Relaxed structures: LiPd2

One point defect at a time was put into LiPd2: Li vacancy; Pd-on-Li antisite; Pd vacancy. The perfect cell has 24 atoms. Its lattice was held, and the atoms relaxed.

LiPd2 (Fd-3m), relaxed in r2SCAN (VASP):
{"group": "Fd-3m", "origin": 2, "cell": {"a": 7.345}, "sites": [["Li", "8b", 0.125, 0.125, 0.625], ["Pd", "16c", 0, 0, 0]]}

LiPd2 (Fd-3m), relaxed in BEEF-vdW (VASP):
{"group": "Fd-3m", "origin": 2, "cell": {"a": 7.479}, "sites": [["Li", "8b", 0.125, 0.125, 0.625], ["Pd", "16c", 0, 0, 0]]}

A neutral Li vacancy in LiPd2 (Fd-3m), 24-atom cell, relaxed in r2SCAN (VASP):
{"group": "P-43m", "cell": {"a": 7.345}, "sites": [["Li", "3c", 0, 0.5, 0.5], ["Li", "4e", 0.2387, 0.2387, 0.7613], ["Pd", "4e", 0.3753, 0.3753, 0.3753], ["Pd", "12i", 0.1256, 0.1256, 0.3758]]}

A neutral Li vacancy in LiPd2 (Fd-3m), 24-atom cell, relaxed in PBEsol (GPAW):
{"group": "P-43m", "cell": {"a": 7.306}, "sites": [["Li", "3c", 0, 0.5, 0.5], ["Li", "4e", 0.2419, 0.2419, 0.7581], ["Pd", "4e", 0.3753, 0.3753, 0.3753], ["Pd", "12i", 0.1254, 0.1254, 0.3755]]}

A neutral Li vacancy in LiPd2 (Fd-3m), 24-atom cell, relaxed in BEEF-vdW (VASP):
{"group": "P-43m", "cell": {"a": 7.479}, "sites": [["Li", "3c", 0, 0.5, 0.5], ["Li", "4e", 0.2381, 0.2381, 0.7619], ["Pd", "4e", 0.3754, 0.3754, 0.3754], ["Pd", "12i", 0.1258, 0.1258, 0.3762]]}

A neutral Pd-on-Li antisite in LiPd2 (Fd-3m), 24-atom cell, relaxed in r2SCAN (VASP):
{"group": "P-43m", "cell": {"a": 7.345}, "sites": [["Li", "3c", 0, 0.5, 0.5], ["Li", "4e", 0.2416, 0.2416, 0.7584], ["Pd", "1a", 0, 0, 0], ["Pd", "4e", 0.3751, 0.3751, 0.3751], ["Pd", "12i", 0.1243, 0.1243, 0.3735]]}

A neutral Pd-on-Li antisite in LiPd2 (Fd-3m), 24-atom cell, relaxed in PBEsol (GPAW):
{"group": "P-43m", "cell": {"a": 7.306}, "sites": [["Li", "3c", 0, 0.5, 0.5], ["Li", "4e", 0.2425, 0.2425, 0.7575], ["Pd", "1a", 0, 0, 0], ["Pd", "4e", 0.375, 0.375, 0.375], ["Pd", "12i", 0.124, 0.124, 0.373]]}

A neutral Pd-on-Li antisite in LiPd2 (Fd-3m), 24-atom cell, relaxed in BEEF-vdW (VASP):
{"group": "P-43m", "cell": {"a": 7.479}, "sites": [["Li", "3c", 0, 0.5, 0.5], ["Li", "4e", 0.2378, 0.2378, 0.7622], ["Pd", "1a", 0, 0, 0], ["Pd", "4e", 0.3752, 0.3752, 0.3752], ["Pd", "12i", 0.1248, 0.1248, 0.3744]]}

A neutral Pd vacancy in LiPd2 (Fd-3m), 24-atom cell, relaxed in r2SCAN (VASP):
23
Lattice="-7.345 0 0 0 0 -7.345 0 -7.345 0" pbc="T T T"
Li -3.645 -3.638 -7.307
Li -7.251 -7.244 -6.921
Pd -2.867 -6.164 -6.43
Pd -0.844 -4.515 -6.426
Pd -6.172 -2.859 -6.43
Pd -4.523 -0.836 -6.426
Li -1.808 -1.8 -5.93
Li -5.371 -5.363 -5.578
Pd -1.098 -6.557 -4.496
Pd -6.564 -1.09 -4.496
Pd -2.515 -4.321 -4.424
Pd -4.328 -2.507 -4.424
Li -3.711 -7.153 -3.711
Li -7.161 -3.703 -3.711
Pd -1.778 -1.771 -3.324
Pd -4.504 -4.496 -2.738
Pd -7.269 -7.261 -2.181
Li -1.873 -5.311 -1.801
Li -5.319 -1.865 -1.801
Pd -4.713 -6.516 -1.09
Pd -6.524 -4.705 -1.09
Pd -0.603 -2.474 -1.011
Pd -2.482 -0.595 -1.011

A neutral Pd vacancy in LiPd2 (Fd-3m), 24-atom cell, relaxed in PBEsol (GPAW):
23
Lattice="-7.3064 0 0 0 0 -7.3064 0 -7.3064 0" pbc="T T T"
Li -3.631 -3.623 -7.266
Li -7.211 -7.203 -6.895
Pd -2.847 -6.138 -6.389
Pd -0.849 -4.484 -6.398
Pd -6.146 -2.839 -6.389
Pd -4.492 -0.841 -6.398
Li -1.784 -1.776 -5.898
Li -5.383 -5.376 -5.503
Pd -1.081 -6.51 -4.47
Pd -6.518 -1.074 -4.47
Pd -2.498 -4.292 -4.398
Pd -4.299 -2.491 -4.398
Li -3.711 -7.113 -3.691
Li -7.12 -3.703 -3.691
Pd -1.754 -1.746 -3.309
Pd -4.523 -4.516 -2.775
Pd -7.215 -7.207 -2.178
Li -1.874 -5.269 -1.792
Li -5.277 -1.866 -1.792
Pd -4.683 -6.478 -1.072
Pd -6.485 -4.675 -1.072
Pd -0.593 -2.454 -1.013
Pd -2.461 -0.585 -1.013
